Relaxed structures from a DFT study of B on O's site in HfSiO4 (I41/amd)

They can include metastable forms and reference structures, such as a clean host or a free molecule. Learned potentials proposed many of the starting structures, and made any amorphous part.

A periodic cell (BHf16O63Si16, charge +1), relaxed in r2SCAN:
96
Lattice="6.5812 -6.5812 5.9708 6.5812 6.5812 5.9708 -6.5812 -6.5812 5.9708" pbc="T T T"
B 1.067 0.041 1.735
O -1.215 -1.579 2.627
O 1.173 -1.287 2.604
Si -0.052 -1.531 3.743
Hf 3.278 1.735 3.874
O 3.247 -2.824 4.132
O 3.291 -0.388 4.106
O 0.044 -2.799 4.752
O -0.013 -0.35 4.841
Hf -0.006 -4.902 5.244
Si 3.284 -1.597 5.215
O -4.545 -4.803 5.57
O -2.118 -5.018 5.729
O 4.521 -4.978 5.668
O 2.08 -4.907 5.65
O 2.093 1.644 5.747
O 4.522 1.664 5.678
O 2.076 -1.589 6.304
O 4.504 -1.637 6.293
Hf 6.562 4.845 6.611
Si -3.409 -4.919 6.708
Si 3.294 -4.927 6.736
Hf 0.002 -1.601 6.719
Hf 6.572 -1.692 6.75
Si 3.327 1.653 6.788
O 0.019 -6.119 7.135
O 6.596 -3.873 7.13
O -0.019 -3.688 7.126
O 6.577 0.39 7.166
O 6.61 2.824 7.161
O -3.936 -6.225 7.642
O 3.28 -6.135 7.825
O 3.297 -3.706 7.802
O 3.329 2.881 7.84
O -3.291 -3.793 7.859
O 3.342 0.435 7.855
Hf -3.245 -8.31 8.2
Hf 3.282 -8.208 8.237
Si -0.015 -4.905 8.218
Hf 3.288 -1.645 8.224
Si 6.581 1.611 8.241
Si 6.753 -4.934 8.385
O -1.229 -8.18 8.644
O 1.209 -8.22 8.648
O -1.228 -1.617 8.612
O 1.211 -1.634 8.621
O 5.367 -1.65 8.625
O 7.79 -1.686 8.659
O -1.262 -4.985 9.266
O 1.2 -4.909 9.302
O 5.407 -4.938 9.328
O 7.799 1.644 9.315
O 5.369 1.652 9.338
O 7.833 -4.508 9.554
Si -0.004 -8.215 9.726
Hf 3.317 -4.93 9.71
Si -0.015 -1.638 9.686
Si 6.563 -1.619 9.731
Hf 3.29 1.647 9.727
Hf 9.855 1.638 9.728
O 3.324 -9.435 10.127
O 3.282 -7.004 10.143
O 3.352 -2.864 10.102
O 9.84 -0.408 10.12
O 9.942 -2.813 10.158
O 3.234 -0.433 10.164
O -0.044 -2.887 10.731
O -0.036 -9.442 10.794
O 0.008 -7.016 10.815
O -0.02 -0.427 10.783
O 6.589 -0.378 10.785
O 6.469 -2.77 10.877
Hf -0.006 -11.507 11.153
Si 3.285 -8.229 11.214
Hf 0.021 -4.966 11.207
Si 3.286 -1.677 11.209
Si 9.864 -1.595 11.223
Hf 6.572 -4.845 11.276
O 2.068 -4.944 11.618
O 4.495 -4.912 11.636
O 2.069 -8.271 12.3
O 4.505 -8.236 12.287
O 2.09 -1.896 12.274
O 4.478 -1.56 12.331
O 8.644 -1.632 12.291
O 11.074 -1.576 12.295
Si 3.275 -4.955 12.701
Hf 6.582 -1.594 12.707
O 6.562 -6.125 13.126
O 6.553 -3.676 13.144
O 3.271 -6.169 13.778
O 3.288 -3.748 13.807
Hf 3.285 -8.232 14.19
Si 6.565 -4.912 14.195
O 5.35 -4.919 15.276
O 7.792 -4.925 15.251

A periodic cell (BHf16O63Si16, atomic moments summing to 0.5 μB), relaxed in r2SCAN:
96
Lattice="6.5812 -6.5812 5.9708 6.5812 6.5812 5.9708 -6.5812 -6.5812 5.9708" pbc="T T T"
B 0.449 0.008 1.641
O 1.059 -1.196 2.519
O -1.308 -1.794 2.671
Si -0.102 -1.553 3.703
Hf 3.286 1.652 3.763
O 3.2 -2.852 4.113
O 3.261 -0.436 4.138
O 0.098 -2.809 4.728
O -0.086 -0.375 4.812
Hf 0.012 -4.919 5.207
Si 3.259 -1.652 5.217
O -4.483 -4.951 5.625
O 2.092 -4.951 5.641
O -2.06 -4.929 5.642
O 4.517 1.627 5.646
O 4.53 -4.994 5.652
O 2.08 1.598 5.702
O 4.489 -1.696 6.283
O 2.059 -1.625 6.306
Hf 6.492 4.758 6.555
Si 3.309 -4.965 6.726
Si -3.283 -4.947 6.721
Hf 6.557 -1.73 6.727
Hf -0.013 -1.632 6.688
Si 3.31 1.61 6.744
O -0.002 -6.149 7.115
O 6.557 -3.826 7.128
O 0.005 -3.716 7.106
O 6.563 0.345 7.142
O 6.628 2.766 7.124
O -3.285 -6.162 7.802
O 3.315 -6.175 7.812
O -3.295 -3.734 7.799
O 3.285 -3.74 7.792
O 3.337 0.396 7.821
O 3.281 2.831 7.813
Hf 3.255 -8.255 8.217
Hf -3.284 -8.229 8.186
Si 0.002 -4.936 8.196
Hf 3.279 -1.675 8.214
Si 6.586 1.566 8.213
Si 6.654 -4.912 8.36
O -1.248 -8.253 8.638
O 1.184 -8.245 8.628
O -1.242 -1.665 8.573
O 1.205 -1.659 8.596
O 5.349 -1.687 8.628
O 7.774 -1.699 8.643
O -1.216 -4.969 9.274
O 1.22 -4.971 9.274
O 5.372 1.633 9.293
O 7.801 1.596 9.292
O 5.368 -4.795 9.382
O 7.822 -4.643 9.482
Si -0.028 -1.689 9.64
Si -0.022 -8.287 9.714
Hf 3.312 -4.951 9.716
Si 6.555 -1.644 9.721
Hf 3.296 1.622 9.716
Hf 9.872 1.622 9.708
O 3.223 -9.472 10.122
O 3.278 -7.032 10.122
O 3.277 -2.883 10.106
O 9.887 -2.866 10.117
O 3.271 -0.456 10.136
O 9.837 -0.443 10.109
O -0.033 -2.941 10.679
O -0.055 -0.491 10.737
O -0.009 -9.509 10.785
O -0.022 -7.071 10.79
O 6.564 -0.4 10.767
O 6.523 -2.801 10.865
Hf 0.035 -11.614 11.217
Si 3.258 -8.254 11.193
Hf 0.007 -5.02 11.173
Si 3.273 -1.685 11.2
Si 9.822 -1.654 11.187
Hf 6.573 -4.874 11.259
O 2.062 -4.976 11.605
O 4.489 -4.933 11.649
O 4.493 -8.267 12.245
O 2.052 -8.253 12.287
O 2.069 -1.784 12.275
O 11.029 -1.682 12.263
O 4.485 -1.638 12.293
O 8.617 -1.649 12.274
Si 3.263 -4.952 12.702
Hf 6.559 -1.63 12.7
O 6.568 -6.162 13.117
O 6.577 -3.72 13.147
O 3.269 -6.175 13.772
O 3.253 -3.736 13.786
Hf 3.266 -8.25 14.173
Si 6.573 -4.957 14.205
O 5.351 -4.961 15.27
O 7.794 -4.992 15.275

A periodic cell (BHf16O63Si16, charge -2, atomic moments summing to 0.7 μB), relaxed in r2SCAN:
96
Lattice="6.5812 -6.5812 5.9708 6.5812 6.5812 5.9708 -6.5812 -6.5812 5.9708" pbc="T T T"
O 1.168 -1.562 2.595
O -1.268 -1.751 2.707
Si -0.009 -1.649 3.713
Hf 3.248 1.64 3.711
O 3.149 -2.787 4.053
O 3.298 -0.404 4.154
O 0.078 -2.868 4.803
O -0.019 -0.438 4.801
Si 3.296 -1.65 5.202
Hf 0.163 -4.952 5.273
O 4.511 -4.442 5.389
O -4.496 -4.975 5.633
O 2.082 1.634 5.637
O 4.508 1.642 5.633
O 2.261 -5.087 5.68
O -2.031 -4.945 5.653
O 2.103 -1.669 6.302
O 4.531 -1.667 6.263
Si -3.272 -4.939 6.702
Hf 0.03 -1.661 6.691
Hf 6.609 -1.649 6.715
Si 3.3 1.608 6.721
Hf 6.531 4.982 6.651
Si 3.775 -5.111 6.758
B 5.668 -6.077 7.056
O 0.056 -3.74 7.12
O 6.595 0.423 7.147
O 6.584 2.845 7.137
O 0.023 -6.165 7.162
O 6.719 -3.62 7.184
O -3.289 -6.149 7.794
O 3.452 -3.806 7.811
O -3.292 -3.719 7.781
O 3.331 0.37 7.772
O 3.264 2.803 7.823
O 3.137 -6.212 7.913
Hf 3.281 -8.252 8.225
Hf -3.331 -8.222 8.194
Si 0.013 -4.937 8.226
Si 6.449 -4.865 8.239
Hf 3.331 -1.743 8.184
Si 6.588 1.644 8.225
O -1.234 -8.237 8.637
O 1.203 -8.248 8.617
O -1.181 -1.674 8.596
O 1.254 -1.713 8.582
O 5.393 -1.65 8.636
O 7.835 -1.575 8.664
O -1.234 -4.926 9.268
O 1.196 -4.896 9.33
O 7.758 -4.941 9.292
O 5.381 1.636 9.302
O 7.81 1.639 9.314
O 5.363 -4.693 9.489
Si -0.002 -8.218 9.702
Hf 3.283 -4.962 9.71
Si 0.045 -1.678 9.663
Si 6.606 -1.623 9.719
Hf 3.323 1.61 9.707
Hf 9.89 1.682 9.747
O 3.26 -9.473 10.141
O 3.256 -2.879 10.129
O 9.825 -2.875 10.081
O 3.322 -0.454 10.097
O 3.314 -7.032 10.165
O 9.992 -0.449 10.153
O 0.098 -0.441 10.697
O 0.068 -9.415 10.784
O 0.004 -6.988 10.765
O -0.006 -2.874 10.756
O 6.638 -2.819 10.82
O 6.577 -0.41 10.802
Hf -0.033 -11.518 11.153
Si 3.305 -8.257 11.215
Hf -0.005 -4.922 11.213
Hf 6.574 -4.92 11.197
Si 3.29 -1.652 11.188
Si 9.864 -1.691 11.198
O 2.07 -4.959 11.628
O 4.513 -4.975 11.683
O 4.535 -8.275 12.275
O 2.101 -8.211 12.301
O 11.04 -1.888 12.282
O 4.508 -1.662 12.27
O 2.073 -1.61 12.263
O 8.64 -1.649 12.265
Si 3.278 -4.958 12.717
Hf 6.587 -1.648 12.697
O 6.632 -6.184 13.087
O 6.603 -3.732 13.098
O 3.281 -6.172 13.792
O 3.262 -3.717 13.76
Hf 3.312 -8.226 14.194
Si 6.624 -4.966 14.159
O 5.39 -4.98 15.198
O 7.84 -4.97 15.225

A periodic cell (BHf16O63Si16, charge -3), relaxed in r2SCAN:
96
Lattice="6.5812 -6.5812 5.9708 6.5812 6.5812 5.9708 -6.5812 -6.5812 5.9708" pbc="T T T"
O -1.324 -1.791 2.736
O 1.259 -1.799 2.679
Si -0.029 -0.834 3.075
Hf 3.246 1.667 3.748
O 3.252 -0.408 4.148
O 3.317 -2.853 4.153
O -0.002 -0.282 4.635
O -0.004 -2.887 4.959
Hf -0.015 -4.802 5.247
Si 3.281 -1.632 5.213
O -4.483 -4.893 5.61
O 4.45 -4.883 5.604
O 4.496 1.644 5.643
O -2.08 -4.94 5.672
O 2.052 -4.946 5.672
O 2.078 1.655 5.674
O 2.083 -1.613 6.296
O 4.497 -1.616 6.298
Hf -0.013 -1.696 6.524
Hf 6.586 4.847 6.561
Si -3.312 -4.935 6.726
Si 3.285 -4.934 6.726
Hf 6.57 -1.626 6.712
Si 3.293 1.643 6.736
O 6.559 2.813 7.084
O -0.013 -6.153 7.173
O -0.016 -3.704 7.24
O 6.574 -3.569 7.205
O 6.57 0.429 7.156
B 6.549 -6.324 7.405
O -3.326 -6.143 7.813
O 3.296 -6.142 7.816
O -3.3 -3.71 7.797
O 3.277 -3.709 7.795
O 3.322 0.423 7.797
O 3.27 2.856 7.806
Hf -3.355 -8.24 8.206
Hf 3.32 -8.24 8.21
Hf 3.28 -1.632 8.201
Si 6.567 1.667 8.231
Si -0.014 -4.954 8.251
Si 6.566 -4.78 8.302
O -1.237 -8.231 8.648
O 1.203 -8.234 8.642
O -1.252 -1.637 8.581
O 1.233 -1.64 8.585
O 5.348 -1.598 8.656
O 7.796 -1.596 8.663
O -1.242 -4.982 9.313
O 1.215 -4.975 9.312
O 5.338 1.667 9.286
O 7.798 1.667 9.285
O 5.341 -4.634 9.422
O 7.795 -4.634 9.417
Si -0.011 -1.674 9.607
Si -0.015 -8.285 9.723
Hf 3.305 -4.915 9.721
Si 6.57 -1.577 9.734
Hf 3.256 1.663 9.719
Hf 9.877 1.662 9.714
O 3.215 -9.438 10.127
O 3.276 -6.985 10.125
O 3.284 -2.847 10.102
O 9.866 -2.849 10.104
O 3.29 -0.418 10.123
O 9.864 -0.419 10.127
O -0.014 -2.929 10.646
O -0.009 -0.488 10.719
O -0.015 -9.474 10.816
O -0.009 -7.028 10.781
O 6.567 -0.366 10.799
O 6.568 -2.763 10.858
Si 3.267 -8.214 11.183
Hf -0.014 -4.966 11.199
Hf 6.568 -4.849 11.239
Si 3.311 -1.642 11.184
Si 9.842 -1.645 11.19
Hf -0.016 -11.693 11.476
O 2.055 -4.926 11.618
O 4.475 -4.935 11.646
O 2.098 -1.727 12.235
O 11.049 -1.734 12.248
O 2.061 -8.202 12.277
O 4.473 -8.194 12.258
O 4.507 -1.623 12.28
O 8.635 -1.622 12.276
Si 3.26 -4.939 12.708
Hf 6.57 -1.609 12.715
O 6.57 -6.151 13.04
O 6.567 -3.715 13.142
O 3.229 -6.16 13.769
O 3.287 -3.723 13.775
Hf 3.279 -8.214 14.174
Si 6.567 -4.983 14.194
O 5.315 -5.005 15.211
O 7.82 -5.004 15.21

A periodic cell (BHf16O63Si16, charge -2, atomic moments summing to 0.5 μB), relaxed in r2SCAN:
96
Lattice="6.5812 -6.5812 5.9708 6.5812 6.5812 5.9708 -6.5812 -6.5812 5.9708" pbc="T T T"
O -1.315 -1.802 2.717
O 1.275 -1.802 2.693
Si -0.019 -0.883 3.121
Hf 3.257 1.668 3.75
O 3.261 -0.412 4.147
O 3.34 -2.865 4.164
O -0.01 -0.283 4.659
O -0.009 -2.884 4.954
Si 3.286 -1.634 5.215
Hf -0.014 -4.797 5.252
O -4.522 -4.927 5.644
O 4.492 -4.924 5.642
O 4.497 1.646 5.649
O -2.1 -4.936 5.662
O 2.072 -4.939 5.662
O 2.074 1.653 5.669
O 2.084 -1.611 6.294
O 4.5 -1.618 6.302
Hf -0.013 -1.701 6.531
Hf 6.575 4.797 6.551
Si -3.318 -4.934 6.732
Si 3.29 -4.934 6.731
Hf 6.569 -1.618 6.719
Si 3.288 1.644 6.736
O 6.564 2.804 7.086
O -0.013 -6.147 7.162
O -0.015 -3.706 7.234
O 6.57 -3.594 7.157
O 6.568 0.424 7.159
B 6.559 -6.346 7.446
O -3.348 -6.144 7.817
O 3.32 -6.143 7.818
O -3.297 -3.709 7.797
O 3.27 -3.709 7.796
O 3.305 0.43 7.807
O 3.26 2.856 7.81
Hf -3.337 -8.239 8.212
Hf 3.308 -8.239 8.214
Si -0.014 -4.954 8.249
Hf 3.275 -1.635 8.202
Si 6.568 1.656 8.233
Si 6.567 -4.748 8.304
O -1.235 -8.219 8.638
O 1.204 -8.219 8.635
O -1.253 -1.636 8.582
O 1.228 -1.637 8.583
O 5.348 -1.608 8.653
O 7.79 -1.607 8.656
O -1.241 -4.985 9.312
O 1.213 -4.982 9.312
O 5.339 1.665 9.288
O 7.796 1.665 9.288
O 5.334 -4.633 9.399
O 7.801 -4.634 9.397
Si -0.013 -1.667 9.608
Si -0.014 -8.266 9.709
Hf 3.295 -4.913 9.723
Si 6.569 -1.579 9.732
Hf 3.276 1.66 9.72
Hf 9.859 1.659 9.718
O 3.204 -9.447 10.137
O 3.284 -6.991 10.12
O 3.27 -2.846 10.108
O 9.871 -2.846 10.109
O 3.281 -0.414 10.123
O 9.861 -0.416 10.125
O -0.015 -2.927 10.651
O -0.012 -0.479 10.72
O -0.014 -9.477 10.783
O -0.012 -7.032 10.787
O 6.567 -0.367 10.797
O 6.569 -2.767 10.855
Si 3.266 -8.216 11.186
Hf -0.013 -4.975 11.195
Hf 6.567 -4.846 11.237
Si 3.298 -1.638 11.187
Si 9.845 -1.639 11.189
Hf -0.014 -11.605 11.286
O 2.056 -4.931 11.621
O 4.479 -4.931 11.641
O 2.079 -1.702 12.241
O 11.062 -1.706 12.247
O 2.055 -8.2 12.276
O 4.471 -8.193 12.261
O 4.496 -1.622 12.281
O 8.642 -1.622 12.28
Si 3.265 -4.937 12.707
Hf 6.568 -1.601 12.704
O 6.568 -6.145 13.052
O 6.567 -3.711 13.147
O 3.248 -6.151 13.778
O 3.294 -3.724 13.78
Hf 3.281 -8.216 14.172
Si 6.567 -4.974 14.19
O 5.341 -4.991 15.257
O 7.794 -4.992 15.256

A periodic cell (BHf42O167Si42, charge -3), relaxed in r2SCAN:
252
Lattice="-13.1625 0 5.9708 -6.5812 -13.1625 0 3.2906 3.2906 14.927" pbc="T T T"
O -4.495 -8.212 0.34
Si -3.294 -4.953 0.735
O -6.583 -10.15 1.235
B -0.006 0.247 1.44
O -9.862 -12.739 1.837
O -3.283 -6.167 1.818
O -3.317 -3.745 1.818
Si -6.576 -4.923 2.235
Hf -3.235 -1.669 2.217
Si -6.586 -11.364 2.332
O -5.358 -1.64 2.637
O -7.809 -8.17 2.683
O -5.355 -8.168 2.683
O -1.288 -1.809 2.702
O -11.946 -11.514 3.318
O -7.799 -4.925 3.306
O -5.364 -4.932 3.318
O -7.814 -11.218 3.449
O -5.356 -11.217 3.446
Hf -9.852 -11.508 3.748
Si -6.582 -8.175 3.748
Hf -9.869 -4.944 3.717
Hf -3.279 -4.927 3.733
Si -6.563 -1.643 3.722
O -9.832 -2.879 4.104
O -3.283 -0.42 4.145
O -9.914 -9.429 4.153
O -9.879 -7.004 4.153
O -3.286 -6.999 4.156
O -3.354 -2.877 4.154
O 0.001 -0.301 4.646
O -13.16 -9.456 4.812
O -13.156 -7.032 4.816
O -6.587 -6.954 4.822
O -6.573 -2.858 4.803
O -6.569 -0.429 4.804
O -6.581 -9.343 4.884
Hf -13.172 -11.527 5.219
Hf -6.587 -11.449 5.249
Si -9.883 -8.22 5.232
Hf -13.164 -4.978 5.219
Hf -6.576 -4.917 5.228
Si -9.834 -1.673 5.197
Si -3.299 -1.645 5.208
O -17.619 -11.475 5.597
O -11.106 -11.516 5.647
O -11.081 -4.949 5.625
O -8.652 -4.937 5.632
O -2.088 -4.94 5.646
O -15.216 -11.536 5.663
O -8.679 -11.514 5.675
O -4.518 -4.945 5.654
O -15.23 -8.234 6.3
O -11.096 -8.227 6.314
O -8.669 -8.219 6.313
O -4.499 -8.211 6.318
O -11.047 -1.755 6.252
O -8.624 -1.646 6.278
O -4.515 -1.641 6.298
O -2.1 -1.629 6.299
Hf -13.155 -1.758 6.555
Si -16.455 -11.523 6.724
Si -9.898 -11.521 6.732
Hf -13.167 -8.241 6.731
Hf -6.581 -8.21 6.728
Si -9.868 -4.947 6.711
Si -3.296 -4.942 6.726
Hf -6.578 -1.642 6.725
O -13.163 -10.306 7.139
O -13.164 -6.194 7.148
O -6.586 -6.145 7.143
O -13.166 -3.803 7.072
O -6.58 -3.717 7.137
O -6.575 0.424 7.137
O -0.007 0.414 7.072
O -6.591 -10.294 7.157
O -16.447 -10.297 7.8
O -9.892 -10.303 7.811
O -9.875 -6.166 7.788
O -3.293 -6.156 7.812
O -9.842 -3.743 7.797
O -3.295 -3.728 7.806
O -9.883 0.428 7.807
O -3.326 0.428 7.812
Si -13.172 -11.523 8.214
Hf -16.459 -8.228 8.223
Hf -9.877 -8.228 8.217
Hf -3.285 -8.229 8.233
Si -13.164 -4.951 8.216
Si -6.584 -4.931 8.22
Hf -9.921 -1.665 8.191
Hf -3.275 -1.654 8.2
Si -0.008 1.598 8.178
O -14.378 -8.235 8.626
O -11.947 -8.242 8.634
O -7.804 -8.223 8.622
O -5.368 -8.226 8.627
O -5.36 -1.656 8.627
O -1.242 -1.657 8.624
O -7.796 -1.646 8.617
O -11.879 -1.808 8.657
Si -13.164 -0.848 9.055
O -14.383 -11.517 9.293
O -11.953 -11.522 9.293
O -11.936 -4.951 9.276
O -14.389 -4.947 9.28
O -7.798 -4.942 9.297
O -5.367 -4.939 9.297
O -1.223 1.603 9.269
O 1.212 1.607 9.257
Hf -16.484 -11.502 9.716
Si -13.166 -8.223 9.714
Si -6.587 -8.238 9.702
Hf -3.292 -4.96 9.725
Hf -9.885 -4.93 9.704
Si -6.585 -1.654 9.696
Si -0.003 -1.669 9.661
Hf -3.297 1.634 9.701
O -9.864 -9.451 10.121
O -16.417 -9.426 10.131
O -9.863 -7.018 10.114
O -3.294 -7.032 10.124
O -9.815 -2.877 10.124
O -3.299 -2.883 10.124
O -9.887 -0.42 10.111
O -3.3 -0.439 10.119
O -13.164 -9.456 10.778
O -6.609 -9.473 10.752
O -13.164 -7.023 10.795
O -6.594 -7.019 10.776
O -6.579 -2.869 10.781
O 0 -0.456 10.757
O -6.579 -0.436 10.777
O -13.159 -2.906 10.918
Si -3.291 -8.256 11.222
Si -16.445 -8.212 11.209
Si -9.86 -8.231 11.198
Hf -6.583 -4.95 11.199
Hf -13.165 -4.817 11.211
Si -3.297 -1.661 11.19
Si -9.869 -1.644 11.176
Hf -6.585 1.644 11.188
Hf -0.007 1.623 11.161
O -17.655 -11.516 11.641
O -15.224 -11.521 11.614
O -8.648 -4.951 11.615
O -4.509 -4.968 11.617
O -2.08 -4.966 11.625
O -11.077 -4.948 11.609
O -4.509 1.638 11.603
O -2.082 1.636 11.594
O 2.068 1.625 11.555
O -4.552 -8.277 12.217
O -15.235 -8.222 12.293
O -11.08 -8.233 12.272
O -8.649 -8.232 12.28
O -4.512 -1.651 12.27
O -2.078 -1.657 12.265
O -11.064 -1.627 12.271
O -8.648 -1.64 12.26
Hf -13.165 -1.723 12.499
Hf -13.157 -8.206 12.675
Hf -6.546 -8.238 12.69
Si -3.296 -4.991 12.714
Si -9.869 -4.947 12.686
Hf -6.589 -1.652 12.679
Hf -0.003 -1.663 12.655
Si -9.854 1.641 12.695
Si -3.292 1.637 12.681
O -13.149 -10.301 13.093
O -6.586 -10.327 13.076
O -13.162 -6.169 13.132
O -6.599 -6.15 13.095
O -6.581 -3.723 13.1
O -6.572 0.423 13.093
O -0.034 0.405 13.053
O -13.168 -3.723 13.199
O -3.297 -3.72 13.744
O -16.439 -10.303 13.769
O -9.877 -10.308 13.758
O -9.871 -6.16 13.772
O -3.295 -6.169 13.813
O -9.872 -3.73 13.763
O -9.842 0.426 13.774
O -3.292 0.417 13.752
Si -0.026 1.612 14.147
Hf -9.864 -8.235 14.179
Si -13.166 -4.967 14.215
Si -6.587 -4.941 14.181
Hf -9.895 -1.653 14.167
Hf -3.291 -1.655 14.171
Si -6.569 1.644 14.167
Hf -3.291 -8.407 14.486
O -7.82 -8.25 14.618
O -14.373 -8.234 14.601
O -11.937 -8.23 14.589
O -5.418 -8.187 14.552
O -11.926 -1.661 14.595
O -7.8 -1.662 14.581
O -5.366 -1.654 14.587
O -1.219 -1.657 14.581
O 1.185 1.53 15.206
O -7.786 1.64 15.24
O -5.354 1.631 15.249
O -1.24 1.641 15.224
O -14.384 -4.978 15.293
O -11.944 -4.97 15.287
O -7.805 -4.943 15.257
O -5.38 -4.921 15.268
Hf -3.29 -4.918 15.648
Hf -9.868 1.639 15.648
Si -13.15 -8.236 15.671
Si -6.58 -8.237 15.68
Hf -9.874 -4.946 15.675
Si -6.587 -1.658 15.66
Hf -3.277 1.647 15.674
O -16.456 -9.458 16.072
O -9.882 -9.445 16.087
O -9.876 -7.014 16.092
O -9.864 -2.881 16.075
O -3.289 -2.838 16.074
O -9.863 -0.444 16.085
O -3.287 -0.42 16.08
O -13.13 -9.465 16.73
O -13.173 -2.882 16.734
O -6.583 -2.869 16.747
O -6.586 -0.438 16.731
O -13.143 -7.022 16.752
O -6.59 -7.009 16.753
Hf -6.566 1.641 17.145
Si -9.875 -8.231 17.172
Hf -13.168 -4.955 17.176
Hf -6.573 -4.946 17.17
Si -9.869 -1.668 17.154
O -8.644 1.628 17.529
O -11.085 -4.941 17.587
O -8.655 -4.94 17.578
O -4.496 1.642 17.573
O -15.19 -8.274 18.186
O -11.093 -1.696 18.223
O -8.648 -1.69 18.227
O -11.09 -8.234 18.251
Si -9.87 1.607 18.589
Hf -13.195 -8.235 18.661
Si -9.867 -4.953 18.66
O -13.143 -6.15 19.068
O -13.168 -3.728 19.068
O -6.569 2.841 19.053
O -9.871 0.343 19.602
O -9.869 2.802 19.675
Si -13.159 -4.942 20.154
O -11.955 -1.669 20.544
